Relaxed structures: NaLa2TlSe3S

The S and Se atoms of NaLa2TlSe3S were arranged in different patterns on the sites that they share. All patterns used one cell of 16 atoms with 8 of these sites, and the atoms and the lattice relaxed.

NaLa2TlSe3S (Pm), relaxed in HSE06 (VASP):
{"group": "Pm", "cell": {"a": 7.57, "b": 4.35, "c": 7.813, "beta": 110.33}, "sites": [["La", "1a", 0.9912, 0, 0.4924], ["La", "1b", 0.5001, 0.5, 0.4972], ["Na", "1b", 0.0081, 0.5, 0.9895], ["S", "1b", 0.7597, 0.5, 0.3028], ["Se", "1a", 0.2463, 0, 0.2686], ["Se", "1a", 0.7484, 0, 0.7284], ["Se", "1b", 0.2411, 0.5, 0.7196], ["Tl", "1a", 0.5051, 0, 0.0017]]}

NaLa2TlSe3S (Pm), relaxed in r2SCAN (VASP):
{"group": "Pm", "cell": {"a": 7.586, "b": 4.358, "c": 7.769, "beta": 110.39}, "sites": [["La", "1a", 0.5002, 0, 0.4972], ["La", "1b", 0.9917, 0.5, 0.4922], ["Na", "1a", 0.0063, 0, 0.9903], ["S", "1a", 0.7598, 0, 0.3002], ["Se", "1a", 0.2411, 0, 0.721], ["Se", "1b", 0.2457, 0.5, 0.2664], ["Se", "1b", 0.7493, 0.5, 0.7299], ["Tl", "1b", 0.5059, 0.5, 0.0029]]}

NaLa2TlSe3S (C2/m), C2/m order with 50% unlike pairs, relaxed in PBEsol (VASP):
{"group": "C2/m", "cell": {"a": 14.955, "b": 8.636, "c": 8.814, "beta": 125.26}, "sites": [["La", "2c", 0, 0, 0.5], ["La", "2d", 0, 0.5, 0.5], ["La", "4f", 0.25, 0.25, 0.5], ["Na", "4e", 0.25, 0.25, 0], ["S", "4i", 0.2349, 0.5, 0.7019], ["Se", "4i", 0.242, 0, 0.7301], ["Se", "8j", 0.0045, 0.2494, 0.2732], ["Tl", "2a", 0, 0, 0], ["Tl", "2b", 0, 0.5, 0]]}

NaLa2TlSe3S (C2/m), C2/m order with 50% unlike pairs, relaxed in r2SCAN (VASP):
{"group": "C2/m", "cell": {"a": 15.143, "b": 8.745, "c": 8.941, "beta": 125.26}, "sites": [["La", "2a", 0, 0, 0], ["La", "2b", 0, 0.5, 0], ["La", "4e", 0.25, 0.25, 0], ["Na", "4f", 0.25, 0.25, 0.5], ["S", "4i", 0.2347, 0.5, 0.2015], ["Se", "4i", 0.2414, 0, 0.2296], ["Se", "8j", 0.0042, 0.2494, 0.7743], ["Tl", "2c", 0, 0, 0.5], ["Tl", "2d", 0, 0.5, 0.5]]}

NaLa2TlSe3S (C2/m), C2/m order with 42% unlike pairs, relaxed in HSE06 (VASP):
{"group": "C2/m", "cell": {"a": 15.101, "b": 8.74, "c": 8.996, "beta": 125.25}, "sites": [["La", "4h", 0, 0.2446, 0.5], ["La", "4i", 0.2468, 0, 0.4968], ["Na", "4g", 0, 0.2609, 0], ["S", "4i", 0.0161, 0, 0.2998], ["Se", "4i", 0.0081, 0.5, 0.2752], ["Se", "8j", 0.2459, 0.2504, 0.7244], ["Tl", "4i", 0.2462, 0, 0.9979]]}

NaLa2TlSe3S (C2/m), C2/m order with 42% unlike pairs, relaxed in PBEsol (VASP):
{"group": "C2/m", "cell": {"a": 14.953, "b": 8.641, "c": 8.821, "beta": 125.4}, "sites": [["La", "4h", 0, 0.2449, 0.5], ["La", "4i", 0.2475, 0, 0.4976], ["Na", "4g", 0, 0.2526, 0], ["S", "4i", 0.0155, 0, 0.2955], ["Se", "4i", 0.0069, 0.5, 0.2725], ["Se", "8j", 0.2459, 0.2504, 0.727], ["Tl", "4i", 0.246, 0, 0.997]]}

NaLa2TlSe3S (C2/m), C2/m order with 42% unlike pairs, relaxed in r2SCAN (VASP):
{"group": "C2/m", "cell": {"a": 15.139, "b": 8.753, "c": 8.961, "beta": 125.44}, "sites": [["La", "4h", 0, 0.2447, 0.5], ["La", "4i", 0.247, 0, 0.4965], ["Na", "4g", 0, 0.26, 0], ["S", "4i", 0.0155, 0, 0.2969], ["Se", "4i", 0.0077, 0.5, 0.2733], ["Se", "8j", 0.2464, 0.25, 0.7259], ["Tl", "4i", 0.2456, 0, 0.9972]]}

NaLa2TlSe3S (P1), relaxed in PBEsol (VASP):
16
Lattice="0.0004 8.6293 -0.0015 7.482 -4.3143 0.0016 -4.9742 0.001 -7.1751" pbc="T T T"
Na 2.479 -0.005 -7.136
Tl -1.283 2.197 -7.133
Na 2.48 4.319 -7.122
Tl -1.25 6.439 -7.143
Se 3.691 -2.148 -5.188
Se -0.013 -0.003 -5.154
Se 3.718 2.149 -5.168
Se -0.002 4.319 -5.147
La 4.982 -0.022 -3.508
La 1.215 2.179 -3.5
La 4.954 4.339 -3.499
La 1.238 6.451 -3.517
S 2.454 4.317 -2.087
S -1.247 2.162 -2.048
Se 2.448 0 -1.911
Se -1.239 6.469 -1.874

NaLa2TlSe3S (P1), relaxed in r2SCAN (VASP):
16
Lattice="0.0006 8.733 -0.0027 7.5769 -4.366 0.0035 -5.0386 0.0019 -7.2837" pbc="T T T"
Tl -1.262 6.517 -7.256
Na 2.493 0.002 -7.218
Tl -1.301 2.228 -7.244
Na 2.523 4.341 -7.208
Se 3.728 -2.172 -5.266
Se -0.004 -0.001 -5.225
Se 3.755 2.176 -5.246
Se 0.006 4.372 -5.217
La 5.043 -0.019 -3.566
La 1.228 2.208 -3.552
La 5.018 4.393 -3.561
La 1.254 6.53 -3.571
S -1.265 2.192 -2.089
S 2.486 4.371 -2.129
Se 2.473 0.001 -1.948
Se -1.248 6.549 -1.91
